Relaxed structures: BP

Shear strain was applied to BP between [110] and [001]. The strain is the decrease of the right angle between them, in hundredths of a radian. Only the atoms relaxed in the strained cells.

BP (F-43m), relaxed in r2SCAN+D4 (VASP):
{"group": "F-43m", "cell": {"a": 4.516}, "sites": [["B", "4a", 0, 0, 0], ["P", "4d", 0.25, 0.25, 0.75]]}

BP (F-43m), relaxed in optB88-vdW (SIESTA):
{"group": "F-43m", "cell": {"a": 4.598}, "sites": [["B", "4a", 0, 0, 0], ["P", "4c", 0.25, 0.25, 0.25]]}

BP (F-43m), +1.12% shear strain between [110] and [001], relaxed in PBEsol (Quantum ESPRESSO):
{"group": "Cm", "cell": {"a": 5.507, "b": 3.196, "c": 3.197, "beta": 124.84}, "sites": [["B", "2a", 0, 0, 0.9993], ["P", "2a", 0.25, 0.5, 0.2507]]}

BP (F-43m), +1.12% shear strain between [110] and [001], relaxed in PBE+D4 (VASP):
{"group": "Cm", "cell": {"a": 5.485, "b": 3.183, "c": 3.183, "beta": 124.84}, "sites": [["B", "2a", 0.5, 0.5, 0.0007], ["P", "2a", 0.25, 0, 0.7493]]}

BP (F-43m), +1.12% shear strain between [110] and [001], relaxed in r2SCAN+D4 (VASP):
{"group": "Cm", "cell": {"a": 5.502, "b": 3.193, "c": 3.193, "beta": 124.84}, "sites": [["B", "2a", 0, 0, 0.9994], ["P", "2a", 0.25, 0.5, 0.2506]]}

BP (F-43m), +1.12% shear strain between [110] and [001], relaxed in optB88-vdW (SIESTA):
{"group": "Cm", "cell": {"a": 5.602, "b": 3.251, "c": 3.251, "beta": 124.84}, "sites": [["B", "2a", 0, 0, 0.9993], ["P", "2a", 0.25, 0.5, 0.2507]]}

BP (F-43m), +2.25% shear strain between [110] and [001], relaxed in PBEsol (Quantum ESPRESSO):
{"group": "Cm", "cell": {"a": 5.478, "b": 3.196, "c": 3.197, "beta": 124.4}, "sites": [["B", "2a", 0.0001, 0, 0.9986], ["P", "2a", 0.2499, 0.5, 0.2514]]}

BP (F-43m), +2.25% shear strain between [110] and [001], relaxed in PBE+D4 (VASP):
{"group": "Cm", "cell": {"a": 5.455, "b": 3.183, "c": 3.183, "beta": 124.4}, "sites": [["B", "2a", 0.5, 0.5, 0.0014], ["P", "2a", 0.25, 0, 0.7486]]}

BP (F-43m), +2.25% shear strain between [110] and [001], relaxed in r2SCAN+D4 (VASP):
{"group": "Cm", "cell": {"a": 5.472, "b": 3.193, "c": 3.194, "beta": 124.4}, "sites": [["B", "2a", 0.0001, 0, 0.9988], ["P", "2a", 0.2499, 0.5, 0.2512]]}

BP (F-43m), +2.25% shear strain between [110] and [001], relaxed in optB88-vdW (SIESTA):
{"group": "Cm", "cell": {"a": 5.572, "b": 3.251, "c": 3.251, "beta": 124.4}, "sites": [["B", "2a", 0.0001, 0, 0.9987], ["P", "2a", 0.2499, 0.5, 0.2513]]}

BP (F-43m), +3.38% shear strain between [110] and [001], relaxed in PBEsol (Quantum ESPRESSO):
{"group": "Cm", "cell": {"a": 5.448, "b": 3.196, "c": 3.197, "beta": 123.97}, "sites": [["B", "2a", 0.0001, 0, 0.9979], ["P", "2a", 0.2499, 0.5, 0.2521]]}

BP (F-43m), +3.38% shear strain between [110] and [001], relaxed in PBE+D4 (VASP):
{"group": "Cm", "cell": {"a": 5.426, "b": 3.183, "c": 3.184, "beta": 123.97}, "sites": [["B", "2a", 0.4999, 0.5, 0.0021], ["P", "2a", 0.2501, 0, 0.7479]]}

BP (F-43m), +3.38% shear strain between [110] and [001], relaxed in r2SCAN+D4 (VASP):
{"group": "Cm", "cell": {"a": 5.443, "b": 3.193, "c": 3.194, "beta": 123.97}, "sites": [["B", "2a", 0.0001, 0, 0.9982], ["P", "2a", 0.2499, 0.5, 0.2518]]}

BP (F-43m), +3.38% shear strain between [110] and [001], relaxed in optB88-vdW (SIESTA):
{"group": "Cm", "cell": {"a": 5.542, "b": 3.251, "c": 3.252, "beta": 123.97}, "sites": [["B", "2a", 0.0001, 0, 0.9981], ["P", "2a", 0.2499, 0.5, 0.2519]]}
